Relaxed structures: Cd3ZnTe4

One point defect at a time was put into Cd3ZnTe4: Cd-on-Zn antisite; Cd vacancy (site 3 of 3). The perfect cell has 32 atoms. Its lattice was held, and the atoms relaxed.

A neutral Cd-on-Zn antisite in Cd3ZnTe4 (Pm), 32-atom cell, relaxed in r2SCAN:
32
Lattice="-7.4773 0 7.8932 7.4816 0 7.8972 7.4794 9.08 0.002" pbc="T T T"
Te 4.666 6.683 1.353
Te 1.064 0 2.622
Zn 3.75 4.518 2.625
Te 4.65 4.564 5.121
Cd 0.045 0 5.248
Te 4.605 0 5.156
Cd -0.005 4.538 5.215
Cd 7.475 4.542 5.217
Te -2.776 0 5.275
Cd -3.738 2.287 6.617
Te 0.923 2.288 6.612
Cd 3.749 2.307 6.561
Te 0.917 6.813 6.583
Cd 3.742 6.793 6.619
Te 8.403 6.792 6.614
Cd 11.228 6.773 6.563
Cd -0.069 2.292 9.248
Cd 7.498 2.295 9.249
Te 4.668 2.397 9.249
Cd 0.018 6.785 9.247
Te -2.899 2.259 9.34
Te 4.58 6.821 9.342
Cd 7.41 6.788 9.25
Zn -3.75 0 10.536
Te 0.949 0 10.511
Cd 3.771 0 10.507
Te 1.098 4.523 10.522
Zn 3.752 4.562 10.52
Te 8.577 4.557 10.524
Te 4.652 4.516 13.016
Cd -0.049 0 13.131
Te 0.919 2.267 14.478

A neutral Cd-on-Zn antisite in Cd3ZnTe4 (Pm), 32-atom cell, relaxed in PBEsol:
32
Lattice="-7.4022 0 7.8116 7.4058 0 7.815 7.404 8.9931 0.0017" pbc="T T T"
Te 4.618 6.624 1.34
Te 1.051 0 2.593
Zn 3.712 4.477 2.596
Te 4.559 0 5.104
Te 4.604 4.52 5.072
Te -2.747 0 5.221
Cd 0.046 0 5.193
Cd -0.005 4.494 5.163
Cd 7.399 4.499 5.164
Cd -3.699 2.265 6.547
Te 0.916 2.266 6.544
Cd 3.713 2.284 6.494
Te 0.908 6.748 6.515
Cd 3.705 6.729 6.549
Te 8.32 6.727 6.545
Cd 11.117 6.709 6.495
Te -2.871 2.239 9.241
Cd -0.071 2.27 9.151
Cd 7.42 2.272 9.153
Te 4.62 2.369 9.153
Cd 0.016 6.721 9.151
Cd 7.333 6.723 9.153
Te 4.533 6.754 9.243
Zn -3.711 0 10.423
Te 0.938 0 10.401
Cd 3.732 0 10.399
Te 1.082 4.479 10.412
Zn 3.714 4.516 10.41
Te 8.486 4.514 10.413
Te 4.606 4.473 12.885
Cd -0.048 0 12.996
Te 0.91 2.245 14.328

A neutral Cd vacancy (site 3 of 3) in Cd3ZnTe4 (Pm), 32-atom cell, spin-polarized, relaxed in r2SCAN:
31
Lattice="-7.4773 0 7.8932 7.4816 0 7.8972 7.4794 9.08 0.002" pbc="T T T"
Te 4.749 6.81 1.432
Te 8.537 8.895 2.481
Zn 3.761 4.628 2.589
Te 4.631 4.554 5.137
Cd 7.485 4.57 5.094
Cd 7.485 9.05 5.094
Te 4.631 9.065 5.137
Te 12.13 9.055 5.14
Cd 0.03 4.633 5.307
Te 0.906 2.239 6.564
Cd -3.718 2.284 6.586
Cd 3.762 2.256 6.588
Cd 3.653 6.81 6.597
Te 8.39 6.81 6.583
Cd 11.238 6.81 6.69
Te 0.841 6.81 6.905
Cd 7.482 2.204 9.277
Te -2.869 2.286 9.331
Cd 0.002 2.336 9.275
Te 4.61 2.254 9.333
Te 4.619 6.81 9.32
Cd 7.453 6.81 9.253
Te 1.06 4.725 10.374
Zn -3.784 0.008 10.522
Zn 3.696 4.532 10.524
Zn 11.242 8.992 10.486
Te 1.078 0.006 10.553
Te 8.557 4.534 10.555
Te 4.652 4.565 13.033
Cd 7.512 8.987 13.205
Te 0.908 2.301 14.459

A neutral Cd vacancy (site 3 of 3) in Cd3ZnTe4 (Pm), 32-atom cell, spin-polarized, relaxed in PBEsol (doubtful):
31
Lattice="-7.4022 0 7.8116 7.4058 0 7.815 7.404 8.9931 0.0017" pbc="T T T"
Te 4.76 6.745 1.421
Te 8.43 8.76 2.411
Zn 3.723 4.595 2.552
Cd 7.413 4.525 5.013
Cd 7.413 8.964 5.013
Te 4.584 4.518 5.086
Te 4.584 8.972 5.086
Te 12.008 8.963 5.09
Cd 0.035 4.616 5.26
Te 0.9 2.228 6.492
Cd 3.733 2.233 6.522
Cd -3.671 2.263 6.52
Cd 3.592 6.745 6.539
Te 8.307 6.745 6.501
Cd 11.125 6.745 6.646
Te 0.809 6.745 6.929
Cd 7.382 6.745 9.149
Te 4.564 2.232 9.241
Cd 7.411 2.175 9.185
Te -2.84 2.265 9.24
Cd 0.007 2.322 9.184
Te 4.575 6.745 9.225
Te 1.028 4.73 10.222
Zn -3.758 0.005 10.41
Te 1.06 0.007 10.448
Zn 3.646 4.492 10.411
Te 8.464 4.49 10.449
Zn 11.129 8.894 10.367
Te 4.606 4.527 12.902
Cd 7.441 8.874 13.075
Te 0.902 2.269 14.306
